Relaxed structures: ScNi5

In ScNi5, a fraction x of the Ni atoms was replaced by Pt. Every composition used one cell of 6 atoms with 5 of these sites, and the atoms and the lattice relaxed.

ScNi4Pt (Cmmm), relaxed in PBEsol (VASP):
{"group": "Cmmm", "cell": {"a": 4.636, "b": 8.664, "c": 3.955}, "sites": [["Ni", "4f", 0.25, 0.25, 0.5], ["Ni", "4i", 0, 0.3202, 0], ["Pt", "2c", 0, 0.5, 0.5], ["Sc", "2a", 0, 0, 0]]}

ScNi2Pt3 (Cmmm), relaxed in PBEsol (VASP):
{"group": "Cmmm", "cell": {"a": 4.811, "b": 8.824, "c": 4.282}, "sites": [["Ni", "4f", 0.25, 0.25, 0.5], ["Pt", "2c", 0, 0.5, 0.5], ["Pt", "4i", 0, 0.3252, 0], ["Sc", "2a", 0, 0, 0]]}

ScNiPt4 (Cmmm), unstable to distortion according to a learned potential, relaxed in PBEsol (VASP):
{"group": "Cmmm", "cell": {"a": 5.243, "b": 8.433, "c": 4.376}, "sites": [["Ni", "2c", 0, 0.5, 0.5], ["Pt", "4f", 0.25, 0.25, 0.5], ["Pt", "4i", 0, 0.337, 0], ["Sc", "2a", 0, 0, 0]]}
